Crystal record: BaFeMnP2 (I-4m2)

This crystal was modelled from BaFeNiP2 (I-4m2) by replacing Ni by Mn.

Method
We optimised the atoms and lattice with plane-wave PBEsol, keeping the symmetry. For comparison we relaxed it with the hybrid HSE06, the machine-learned potential MACE-MPA-0 and r2SCAN.

Computing times, on virtual CPUs of a shared AMD EPYC server
Method | k-points | One run
PBEsol | 6×6×6 | 4.7 min on 1 CPU
r2SCAN | 6×6×6 | 4.1 min on 1 CPU
HSE06 | 6×6×6 | 2.4 min on 12 CPUs
MACE-MPA-0 | n/a | under 1 s on 1 CPU
PBEsol+DMFT (w2dynamics) | 10×10×10 | not given
One run is the wall time to compute the 10-atom cell from scratch, at fixed geometry with those k-points, plus any analysis of its bands, orbitals and charges, which differs between methods. DMFT's k-points and times are for primitive cells, which can have fewer atoms, and one run covers its bands and all the iterations of its loop.

The formation energy's elemental references include antiferromagnetic fcc Mn and orthorhombic P. HSE06 tends to make a metal's bands too wide and its moments too large, so a GGA is often nearer to measurement. The density of states is a broadened average over interpolated bands, and can be 20% or more from the value at the Fermi level itself. Bulk BaFeMnP2 was computed with one antiparallel order, which can lower its symmetry. At its relaxed geometry under PBEsol, the parallel order ends within 15 meV per magnetic atom, so the true order is left open. A review of the runs doubts the bulk modulus, shear modulus and volume per atom from r2SCAN and HSE06, as this method may have relaxed the cell to another structure than the given one.

Structure
{"space_group": "I-4m2 (No. 119)", "abc_angstrom": [3.786, 3.786, 12.179], "angles": [90, 90, 90], "sites": [["P", "4e", 0, 0, 0.3422], ["Fe", "2c", 0, 0.5, 0.25], ["Mn", "2d", 0.5, 0, 0.25], ["Ba", "2a", 0, 0, 0]]}

Stability
At 0 K, PBEsol finds no imaginary vibration at the zone centre.

Properties
Property | PBEsol | HSE06 | MACE-MPA-0 | r2SCAN
Formation energy (eV/atom) | −0.869 | n/a | −0.798 | n/a
Spin moment per atom (μB) | 0.22 | 0.80 | n/a | 0.78
Volume per atom (Å³) | 17.45 | n/a | 18.31 | n/a
Bulk modulus (GPa) | 92 | n/a | 86 | n/a
Density of states within 0.4 eV of E_F (states/eV per atom) | 0.85 | 0.09 | n/a | 0.37
Shear modulus (GPa) | 47 | n/a | 48 | n/a

It has no band gap in PBEsol, and the states at the Fermi level are mainly Mn d and Fe d. It has none in HSE06 either. Dynamical mean-field theory (PBEsol+DMFT in w2dynamics; U = 6.6 eV and J = 0.82 eV on Fe d; U = 6 eV and J = 0.76 eV on Mn d; a static U of 2 eV on P p) describes the paramagnet at 600 K. Such results depend on U and J, and some true Mott insulators stay metals. The paramagnet is a Fermi liquid. It has a mass enhancement of 1.8 and unscreened d moments of up to 0.9 μB.